Relaxed structures: Sb3AlNAs3

Biaxial strain was applied to Sb3AlNAs3 in the (001) plane. Positive strain is tensile. Indices refer to the conventional cell of the ordered crystal (Cm). The atoms and the rest of the lattice relaxed, so that the only stress is the imposed one.

Sb3AlNAs3 (Cm), relaxed in PBEsol (our DFT code):
{"group": "Cm", "cell": {"a": 15.289, "b": 3.867, "c": 6.479, "beta": 91.18}, "sites": [["Al", "2a", 0.4296, 0.5, 0.2364], ["As", "2a", 0.265, 0.5, 0.2782], ["As", "2a", 0.2882, 0, 0.7904], ["As", "2a", 0.4912, 0, 0.4127], ["N", "2a", 0.4342, 0.5, 0.9503], ["Sb", "2a", 0.1717, 0, 0.0997], ["Sb", "2a", 0.1862, 0.5, 0.6328], ["Sb", "2a", 0.4841, 0, 0.8494]]}

Sb3AlNAs3 (Cm), relaxed in SOGGA (VASP):
{"group": "Cm", "cell": {"a": 15.018, "b": 3.861, "c": 6.441, "beta": 91.53}, "sites": [["Al", "2a", 0.4303, 0.5, 0.2319], ["As", "2a", 0.2644, 0.5, 0.2801], ["As", "2a", 0.2892, 0, 0.7979], ["As", "2a", 0.4953, 0, 0.4075], ["N", "2a", 0.4326, 0.5, 0.9437], ["Sb", "2a", 0.1672, 0, 0.1032], ["Sb", "2a", 0.1858, 0.5, 0.6371], ["Sb", "2a", 0.4852, 0, 0.8487]]}

Sb3AlNAs3 (Cm), relaxed in LDA (CP2K):
{"group": "Cm", "cell": {"a": 15.204, "b": 3.858, "c": 6.461, "beta": 91.29}, "sites": [["Al", "2a", 0.43, 0.5, 0.2373], ["As", "2a", 0.2662, 0.5, 0.2792], ["As", "2a", 0.2875, 0, 0.7893], ["As", "2a", 0.4909, 0, 0.4114], ["N", "2a", 0.4329, 0.5, 0.9527], ["Sb", "2a", 0.1731, 0, 0.1011], ["Sb", "2a", 0.1861, 0.5, 0.6308], ["Sb", "2a", 0.4833, 0, 0.8481]]}

Sb3AlNAs3 (Cm), -3% biaxial strain in the (001) plane, relaxed in PBEsol (our DFT code):
{"group": "Cm", "cell": {"a": 14.831, "b": 3.751, "c": 6.661, "beta": 90.22}, "sites": [["Al", "2a", 0.432, 0.5, 0.2333], ["As", "2a", 0.2647, 0.5, 0.281], ["As", "2a", 0.2882, 0, 0.7956], ["As", "2a", 0.4969, 0, 0.4076], ["N", "2a", 0.4322, 0.5, 0.9548], ["Sb", "2a", 0.1669, 0, 0.1041], ["Sb", "2a", 0.1854, 0.5, 0.6313], ["Sb", "2a", 0.4837, 0, 0.8423]]}

Sb3AlNAs3 (Cm), -3% biaxial strain in the (001) plane, relaxed in r2SCAN (our DFT code) (doubtful: it relaxed to a cell whose proportions differ from the given one's by over 8%):
{"group": "Cm", "cell": {"a": 16.297, "b": 3.708, "c": 6.581, "beta": 90.55}, "sites": [["Al", "2a", 0.425, 0.5, 0.7561], ["As", "2a", 0.2681, 0.5, 0.7271], ["As", "2a", 0.2833, 0, 0.2204], ["As", "2a", 0.4795, 0, 0.5755], ["N", "2a", 0.4387, 0.5, 0.0366], ["Sb", "2a", 0.1795, 0, 0.9018], ["Sb", "2a", 0.1879, 0.5, 0.3796], ["Sb", "2a", 0.488, 0, 0.1528]]}

Sb3AlNAs3 (Cm), -3% biaxial strain in the (001) plane, relaxed in LDA (CP2K):
{"group": "Cm", "cell": {"a": 14.742, "b": 3.743, "c": 6.648, "beta": 90.13}, "sites": [["Al", "2a", 0.4329, 0.5, 0.2331], ["As", "2a", 0.266, 0.5, 0.2829], ["As", "2a", 0.2873, 0, 0.7957], ["As", "2a", 0.497, 0, 0.4044], ["N", "2a", 0.4309, 0.5, 0.9565], ["Sb", "2a", 0.1683, 0, 0.1077], ["Sb", "2a", 0.1852, 0.5, 0.6307], ["Sb", "2a", 0.4823, 0, 0.839]]}

Sb3AlNAs3 (Cm), -1.5% biaxial strain in the (001) plane, relaxed in PBEsol (our DFT code):
{"group": "Cm", "cell": {"a": 15.03, "b": 3.809, "c": 6.573, "beta": 90.55}, "sites": [["Al", "2a", 0.4312, 0.5, 0.2342], ["As", "2a", 0.2649, 0.5, 0.2801], ["As", "2a", 0.2881, 0, 0.7936], ["As", "2a", 0.4945, 0, 0.4088], ["N", "2a", 0.433, 0.5, 0.9519], ["Sb", "2a", 0.169, 0, 0.1033], ["Sb", "2a", 0.1856, 0.5, 0.6329], ["Sb", "2a", 0.4837, 0, 0.8452]]}

Sb3AlNAs3 (Cm), -1.5% biaxial strain in the (001) plane, relaxed in r2SCAN (our DFT code) (doubtful: it relaxed to a cell whose proportions differ from the given one's by over 8%):
{"group": "Cm", "cell": {"a": 16.516, "b": 3.766, "c": 6.531, "beta": 90.26}, "sites": [["Al", "2a", 0.4248, 0.5, 0.7567], ["As", "2a", 0.2688, 0.5, 0.7279], ["As", "2a", 0.2828, 0, 0.2201], ["As", "2a", 0.4763, 0, 0.5746], ["N", "2a", 0.4397, 0.5, 0.0384], ["Sb", "2a", 0.181, 0, 0.9006], ["Sb", "2a", 0.1892, 0.5, 0.3793], ["Sb", "2a", 0.4873, 0, 0.1523]]}

Sb3AlNAs3 (Cm), -1.5% biaxial strain in the (001) plane, relaxed in LDA (CP2K):
{"group": "Cm", "cell": {"a": 14.939, "b": 3.801, "c": 6.555, "beta": 90.74}, "sites": [["Al", "2a", 0.4316, 0.5, 0.2351], ["As", "2a", 0.2661, 0.5, 0.2811], ["As", "2a", 0.2875, 0, 0.7924], ["As", "2a", 0.494, 0, 0.4079], ["N", "2a", 0.4317, 0.5, 0.9545], ["Sb", "2a", 0.1706, 0, 0.1042], ["Sb", "2a", 0.1854, 0.5, 0.6308], ["Sb", "2a", 0.483, 0, 0.844]]}

Sb3AlNAs3 (Cm), +1.5% biaxial strain in the (001) plane, relaxed in PBEsol (our DFT code):
{"group": "Cm", "cell": {"a": 15.52, "b": 3.925, "c": 6.403, "beta": 91.55}, "sites": [["Al", "2a", 0.4286, 0.5, 0.2372], ["As", "2a", 0.2653, 0.5, 0.2772], ["As", "2a", 0.2878, 0, 0.7887], ["As", "2a", 0.4883, 0, 0.4145], ["N", "2a", 0.4357, 0.5, 0.9483], ["Sb", "2a", 0.1739, 0, 0.0993], ["Sb", "2a", 0.1869, 0.5, 0.6338], ["Sb", "2a", 0.4836, 0, 0.8511]]}

Sb3AlNAs3 (Cm), +1.5% biaxial strain in the (001) plane, relaxed in r2SCAN (our DFT code) (doubtful: it relaxed to a cell whose proportions differ from the given one's by over 8%):
{"group": "Cm", "cell": {"a": 17.052, "b": 3.88, "c": 6.442, "beta": 90.57}, "sites": [["Al", "2a", 0.4242, 0.5, 0.243], ["As", "2a", 0.2708, 0.5, 0.2684], ["As", "2a", 0.2821, 0, 0.7793], ["As", "2a", 0.4674, 0, 0.4301], ["N", "2a", 0.4421, 0.5, 0.9606], ["Sb", "2a", 0.185, 0, 0.0998], ["Sb", "2a", 0.193, 0.5, 0.6178], ["Sb", "2a", 0.4854, 0, 0.8509]]}

Sb3AlNAs3 (Cm), +1.5% biaxial strain in the (001) plane, relaxed in LDA (CP2K):
{"group": "Cm", "cell": {"a": 15.427, "b": 3.916, "c": 6.383, "beta": 91.67}, "sites": [["Al", "2a", 0.429, 0.5, 0.2383], ["As", "2a", 0.2664, 0.5, 0.278], ["As", "2a", 0.2871, 0, 0.7875], ["As", "2a", 0.4882, 0, 0.4134], ["N", "2a", 0.4345, 0.5, 0.9508], ["Sb", "2a", 0.1752, 0, 0.1005], ["Sb", "2a", 0.1867, 0.5, 0.6315], ["Sb", "2a", 0.4829, 0, 0.85]]}

Sb3AlNAs3 (Cm), +3% biaxial strain in the (001) plane, relaxed in PBEsol (our DFT code):
{"group": "Cm", "cell": {"a": 15.736, "b": 3.983, "c": 6.336, "beta": 92.2}, "sites": [["Al", "2a", 0.4277, 0.5, 0.2388], ["As", "2a", 0.2656, 0.5, 0.275], ["As", "2a", 0.2877, 0, 0.7863], ["As", "2a", 0.4853, 0, 0.4181], ["N", "2a", 0.4367, 0.5, 0.9477], ["Sb", "2a", 0.1762, 0, 0.0967], ["Sb", "2a", 0.188, 0.5, 0.6329], ["Sb", "2a", 0.4828, 0, 0.8545]]}

Sb3AlNAs3 (Cm), +3% biaxial strain in the (001) plane, relaxed in SOGGA (VASP):
{"group": "Cm", "cell": {"a": 15.457, "b": 3.977, "c": 6.281, "beta": 92.66}, "sites": [["Al", "2a", 0.4281, 0.5, 0.2358], ["As", "2a", 0.2645, 0.5, 0.2759], ["As", "2a", 0.289, 0, 0.7917], ["As", "2a", 0.4895, 0, 0.415], ["N", "2a", 0.4354, 0.5, 0.9415], ["Sb", "2a", 0.1721, 0, 0.0977], ["Sb", "2a", 0.1872, 0.5, 0.6371], ["Sb", "2a", 0.4843, 0, 0.8553]]}

Sb3AlNAs3 (Cm), +3% biaxial strain in the (001) plane, relaxed in r2SCAN (our DFT code) (doubtful: it relaxed to a cell whose proportions differ from the given one's by over 8%):
{"group": "Cm", "cell": {"a": 17.288, "b": 3.938, "c": 6.405, "beta": 91.84}, "sites": [["Al", "2a", 0.4238, 0.5, 0.2457], ["As", "2a", 0.2719, 0.5, 0.2621], ["As", "2a", 0.2827, 0, 0.7767], ["As", "2a", 0.4601, 0, 0.4395], ["N", "2a", 0.444, 0.5, 0.965], ["Sb", "2a", 0.1869, 0, 0.0928], ["Sb", "2a", 0.1958, 0.5, 0.6098], ["Sb", "2a", 0.4848, 0, 0.8585]]}

Sb3AlNAs3 (Cm), +3% biaxial strain in the (001) plane, relaxed in LDA (CP2K):
{"group": "Cm", "cell": {"a": 15.642, "b": 3.974, "c": 6.317, "beta": 92.48}, "sites": [["Al", "2a", 0.428, 0.5, 0.241], ["As", "2a", 0.2666, 0.5, 0.2749], ["As", "2a", 0.2872, 0, 0.7842], ["As", "2a", 0.4852, 0, 0.4187], ["N", "2a", 0.4356, 0.5, 0.951], ["Sb", "2a", 0.1775, 0, 0.096], ["Sb", "2a", 0.1878, 0.5, 0.6293], ["Sb", "2a", 0.4822, 0, 0.8549]]}

Sb3AlNAs3 (Cm), +3% biaxial strain in the (001) plane, other dimensions held, relaxed in PBEsol (our DFT code):
{"group": "Cm", "cell": {"a": 15.749, "b": 3.983, "c": 6.478, "beta": 91.21}, "sites": [["Al", "2a", 0.4294, 0.5, 0.2367], ["As", "2a", 0.2667, 0.5, 0.2776], ["As", "2a", 0.2866, 0, 0.7861], ["As", "2a", 0.4848, 0, 0.4152], ["N", "2a", 0.4371, 0.5, 0.9509], ["Sb", "2a", 0.1777, 0, 0.1011], ["Sb", "2a", 0.1877, 0.5, 0.6329], ["Sb", "2a", 0.48, 0, 0.8494]]}

Sb3AlNAs3 (Cm), +3% biaxial strain in the (001) plane, other dimensions held, relaxed in r2SCAN (our DFT code) (doubtful: it relaxed to a cell whose proportions differ from the given one's by over 8%):
{"group": "Cm", "cell": {"a": 17.305, "b": 3.938, "c": 6.483, "beta": 90.12}, "sites": [["Al", "2a", 0.4242, 0.5, 0.241], ["As", "2a", 0.2723, 0.5, 0.2676], ["As", "2a", 0.2825, 0, 0.7797], ["As", "2a", 0.4615, 0, 0.4306], ["N", "2a", 0.4431, 0.5, 0.9606], ["Sb", "2a", 0.1877, 0, 0.1035], ["Sb", "2a", 0.196, 0.5, 0.6189], ["Sb", "2a", 0.4827, 0, 0.848]]}

Sb3AlNAs3 (Cm), +3% biaxial strain in the (001) plane, other dimensions held, relaxed in LDA (CP2K):
{"group": "Cm", "cell": {"a": 15.654, "b": 3.974, "c": 6.463, "beta": 91.31}, "sites": [["Al", "2a", 0.4298, 0.5, 0.2381], ["As", "2a", 0.2677, 0.5, 0.278], ["As", "2a", 0.2859, 0, 0.7846], ["As", "2a", 0.4849, 0, 0.4143], ["N", "2a", 0.436, 0.5, 0.954], ["Sb", "2a", 0.1788, 0, 0.1019], ["Sb", "2a", 0.1875, 0.5, 0.6303], ["Sb", "2a", 0.4792, 0, 0.8488]]}
